Relaxed structures: Co5Al4Si

In Co5Al4Si, every Si atom was replaced by Ge, Sn or Pb. Each began in the structure of Co5Al4Si, and the atoms and the lattice relaxed within its symmetry.

Co5Al4Si (P4/mmm), spin-polarized, relaxed in LDA (our DFT code) (doubtful):
{"group": "P4/mmm", "cell": {"a": 2.784, "c": 13.862}, "sites": [["Al", "2h", 0.5, 0.5, 0.1011], ["Al", "2h", 0.5, 0.5, 0.3024], ["Co", "1a", 0, 0, 0], ["Co", "2g", 0, 0, 0.2031], ["Co", "2g", 0, 0, 0.4083], ["Si", "1d", 0.5, 0.5, 0.5]]}

Co5Al4Si (P4/mmm), spin-polarized, relaxed in r2SCAN (our DFT code):
{"group": "P4/mmm", "cell": {"a": 2.803, "c": 14.162}, "sites": [["Al", "2h", 0.5, 0.5, 0.1014], ["Al", "2h", 0.5, 0.5, 0.3021], ["Co", "1a", 0, 0, 0], ["Co", "2g", 0, 0, 0.202], ["Co", "2g", 0, 0, 0.4082], ["Si", "1d", 0.5, 0.5, 0.5]]}

Co5Al4Si (P4/mmm), spin-polarized, relaxed in HSE06 (our DFT code) (doubtful):
{"group": "P4/mmm", "cell": {"a": 2.815, "c": 14.173}, "sites": [["Al", "2h", 0.5, 0.5, 0.1014], ["Al", "2h", 0.5, 0.5, 0.302], ["Co", "1a", 0, 0, 0], ["Co", "2g", 0, 0, 0.2019], ["Co", "2g", 0, 0, 0.4088], ["Si", "1d", 0.5, 0.5, 0.5]]}

Co5Al4Si (P4/mmm), spin-polarized, relaxed in HISS (our DFT code) (doubtful):
{"group": "P4/mmm", "cell": {"a": 2.806, "c": 14.131}, "sites": [["Al", "2h", 0.5, 0.5, 0.1018], ["Al", "2h", 0.5, 0.5, 0.3026], ["Co", "1a", 0, 0, 0], ["Co", "2g", 0, 0, 0.2027], ["Co", "2g", 0, 0, 0.4093], ["Si", "1d", 0.5, 0.5, 0.5]]}

Co5Al4Ge (P4/mmm), spin-polarized, relaxed in PBEsol (VASP):
{"group": "P4/mmm", "cell": {"a": 2.834, "c": 14.153}, "sites": [["Al", "2h", 0.5, 0.5, 0.0997], ["Al", "2h", 0.5, 0.5, 0.2982], ["Co", "1a", 0, 0, 0], ["Co", "2g", 0, 0, 0.1996], ["Co", "2g", 0, 0, 0.4031], ["Ge", "1d", 0.5, 0.5, 0.5]]}

Co5Al4Ge (P4/mmm), spin-polarized, relaxed in LDA (our DFT code) (doubtful):
{"group": "P4/mmm", "cell": {"a": 2.817, "c": 13.87}, "sites": [["Al", "2h", 0.5, 0.5, 0.1], ["Al", "2h", 0.5, 0.5, 0.2989], ["Co", "1a", 0, 0, 0], ["Co", "2g", 0, 0, 0.2008], ["Co", "2g", 0, 0, 0.4041], ["Ge", "1d", 0.5, 0.5, 0.5]]}

Co5Al4Ge (P4/mmm), spin-polarized, relaxed in HSE06 (our DFT code) (doubtful):
{"group": "P4/mmm", "cell": {"a": 2.851, "c": 14.194}, "sites": [["Al", "2h", 0.5, 0.5, 0.1004], ["Al", "2h", 0.5, 0.5, 0.2979], ["Co", "1a", 0, 0, 0], ["Co", "2g", 0, 0, 0.1994], ["Co", "2g", 0, 0, 0.404], ["Ge", "1d", 0.5, 0.5, 0.5]]}

Co5Al4Ge (P4/mmm), spin-polarized, relaxed in HISS (our DFT code) (doubtful):
{"group": "P4/mmm", "cell": {"a": 2.854, "c": 14.161}, "sites": [["Al", "2h", 0.5, 0.5, 0.0978], ["Al", "2h", 0.5, 0.5, 0.2994], ["Co", "1a", 0, 0, 0], ["Co", "2g", 0, 0, 0.2005], ["Co", "2g", 0, 0, 0.4053], ["Ge", "1d", 0.5, 0.5, 0.5]]}

Co5Al4Sn (P4/mmm), relaxed in LDA (our DFT code):
{"group": "P4/mmm", "cell": {"a": 2.813, "c": 14.644}, "sites": [["Al", "2h", 0.5, 0.5, 0.0953], ["Al", "2h", 0.5, 0.5, 0.2861], ["Co", "1a", 0, 0, 0], ["Co", "2g", 0, 0, 0.1901], ["Co", "2g", 0, 0, 0.3826], ["Sn", "1d", 0.5, 0.5, 0.5]]}

Co5Al4Sn (P4/mmm), relaxed in r2SCAN (our DFT code):
{"group": "P4/mmm", "cell": {"a": 2.837, "c": 14.881}, "sites": [["Al", "2h", 0.5, 0.5, 0.0951], ["Al", "2h", 0.5, 0.5, 0.2854], ["Co", "1a", 0, 0, 0], ["Co", "2g", 0, 0, 0.1894], ["Co", "2g", 0, 0, 0.3816], ["Sn", "1d", 0.5, 0.5, 0.5]]}

Co5Al4Sn (P4/mmm), relaxed in HSE06 (our DFT code) (doubtful: the cells may be in different spin or electronic states, so their differences needn't come from the stated change):
{"group": "P4/mmm", "cell": {"a": 2.818, "c": 14.861}, "sites": [["Al", "2h", 0.5, 0.5, 0.0952], ["Al", "2h", 0.5, 0.5, 0.2856], ["Co", "1a", 0, 0, 0], ["Co", "2g", 0, 0, 0.1886], ["Co", "2g", 0, 0, 0.3805], ["Sn", "1d", 0.5, 0.5, 0.5]]}

Co5Al4Sn (P4/mmm), relaxed in HISS (our DFT code) (doubtful: the cells may be in different spin or electronic states, so their differences needn't come from the stated change):
{"group": "P4/mmm", "cell": {"a": 2.803, "c": 14.739}, "sites": [["Al", "2h", 0.5, 0.5, 0.0954], ["Al", "2h", 0.5, 0.5, 0.286], ["Co", "1a", 0, 0, 0], ["Co", "2g", 0, 0, 0.1887], ["Co", "2g", 0, 0, 0.3807], ["Sn", "1d", 0.5, 0.5, 0.5]]}

Co5Al4Pb (P4/mmm), spin-polarized, unstable to distortion according to a learned potential, relaxed in LDA (our DFT code):
{"group": "P4/mmm", "cell": {"a": 2.843, "c": 14.818}, "sites": [["Al", "2h", 0.5, 0.5, 0.0934], ["Al", "2h", 0.5, 0.5, 0.2807], ["Co", "1a", 0, 0, 0], ["Co", "2g", 0, 0, 0.186], ["Co", "2g", 0, 0, 0.3726], ["Pb", "1d", 0.5, 0.5, 0.5]]}

Co5Al4Pb (P4/mmm), spin-polarized, unstable to distortion according to a learned potential, relaxed in r2SCAN (our DFT code) (doubtful):
{"group": "P4/mmm", "cell": {"a": 2.917, "c": 14.797}, "sites": [["Al", "2h", 0.5, 0.5, 0.0933], ["Al", "2h", 0.5, 0.5, 0.2805], ["Co", "1a", 0, 0, 0], ["Co", "2g", 0, 0, 0.1864], ["Co", "2g", 0, 0, 0.3722], ["Pb", "1d", 0.5, 0.5, 0.5]]}

Co5Al4Pb (P4/mmm), spin-polarized, unstable to distortion according to a learned potential, relaxed in HISS (our DFT code) (doubtful):
{"group": "P4/mmm", "cell": {"a": 2.986, "c": 16.125}, "sites": [["Al", "2h", 0.5, 0.5, 0.0945], ["Al", "2h", 0.5, 0.5, 0.2611], ["Co", "1a", 0, 0, 0], ["Co", "2g", 0, 0, 0.1789], ["Co", "2g", 0, 0, 0.3597], ["Pb", "1d", 0.5, 0.5, 0.5]]}
